Relaxed structures: W3MoN4

In W3MoN4, one N atom in 12 (next to 6 W) was replaced by C, O or F. All runs used one cell of 24 atoms, in which the atoms and the lattice relaxed.

W3MoN4 (P-6m2), relaxed in r2SCAN (VASP):
{"group": "P-6m2", "cell": {"a": 5.72, "c": 2.888}, "sites": [["Mo", "1f", "2/3", "1/3", 0.5], ["N", "1a", 0, 0, 0], ["N", "3j", 0.0043, 0.5021, 0], ["W", "3k", 0.1704, 0.3408, 0.5]]}

W3MoN4 (P-6m2), relaxed in PBE (VASP):
{"group": "P-6m2", "cell": {"a": 5.745, "c": 2.895}, "sites": [["Mo", "1f", "2/3", "1/3", 0.5], ["N", "1a", 0, 0, 0], ["N", "3j", 0.0044, 0.5022, 0], ["W", "3k", 0.17, 0.3401, 0.5]]}

C substituting for N (next to 6 W) in W3MoN4 (P-6m2), 1 in 12, relaxed in r2SCAN (VASP):
{"group": "R32", "cell": {"a": 9.943, "c": 8.608}, "sites": [["C", "3a", 0, 0, 0], ["Mo", "9e", 0, 0.6682, 0.5], ["N", "6c", 0, 0, 0.3323], ["N", "9d", 0, 0.4985, 0], ["N", "18f", 0.0017, 0.4986, 0.3338], ["W", "9e", 0, 0.1682, 0.5], ["W", "18f", 0.0007, 0.1674, 0.1651]]}

C substituting for N (next to 6 W) in W3MoN4 (P-6m2), 1 in 12, relaxed in PBE (VASP):
{"group": "R32", "cell": {"a": 9.978, "c": 8.641}, "sites": [["C", "3a", 0, 0, 0], ["Mo", "9e", 0, 0.6681, 0.5], ["N", "6c", 0, 0, 0.3323], ["N", "9d", 0, 0.4986, 0], ["N", "18f", 0.0015, 0.4987, 0.3337], ["W", "9e", 0, 0.1683, 0.5], ["W", "18f", 0.0006, 0.1675, 0.1652]]}

O substituting for N (next to 6 W) in W3MoN4 (P-6m2), 1 in 12, relaxed in r2SCAN (VASP):
{"group": "R32", "cell": {"a": 9.898, "c": 8.764}, "sites": [["Mo", "9e", 0, 0.6599, 0.5], ["N", "6c", 0, 0, 0.3355], ["N", "9d", 0, 0.5003, 0], ["N", "18f", 0.0044, 0.4991, 0.672], ["O", "3a", 0, 0, 0], ["W", "9e", 0, 0.1703, 0.5], ["W", "18f", 0.0027, 0.1786, 0.8274]]}

O substituting for N (next to 6 W) in W3MoN4 (P-6m2), 1 in 12, relaxed in PBE (VASP):
{"group": "R32", "cell": {"a": 9.946, "c": 8.783}, "sites": [["Mo", "9e", 0, 0.6612, 0.5], ["N", "6c", 0, 0, 0.3344], ["N", "9d", 0, 0.4997, 0], ["N", "18f", 0.0042, 0.4991, 0.6707], ["O", "3a", 0, 0, 0], ["W", "9e", 0, 0.1699, 0.5], ["W", "18f", 0.0017, 0.1776, 0.8275]]}

F substituting for N (next to 6 W) in W3MoN4 (P-6m2), 1 in 12, relaxed in r2SCAN (VASP):
{"group": "R32", "cell": {"a": 9.936, "c": 8.82}, "sites": [["F", "3a", 0, 0, 0], ["Mo", "9e", 0, 0.6575, 0.5], ["N", "6c", 0, 0, 0.337], ["N", "9d", 0, 0.5023, 0], ["N", "18f", 0.0077, 0.5016, 0.6759], ["W", "9e", 0, 0.1692, 0.5], ["W", "18f", 0.0033, 0.1835, 0.8233]]}

F substituting for N (next to 6 W) in W3MoN4 (P-6m2), 1 in 12, relaxed in PBE (VASP):
{"group": "R32", "cell": {"a": 9.984, "c": 8.836}, "sites": [["F", "3a", 0, 0, 0], ["Mo", "9e", 0, 0.6586, 0.5], ["N", "6c", 0, 0, 0.3363], ["N", "9d", 0, 0.5022, 0], ["N", "18f", 0.0073, 0.5014, 0.6744], ["W", "9e", 0, 0.169, 0.5], ["W", "18f", 0.0022, 0.1823, 0.8235]]}
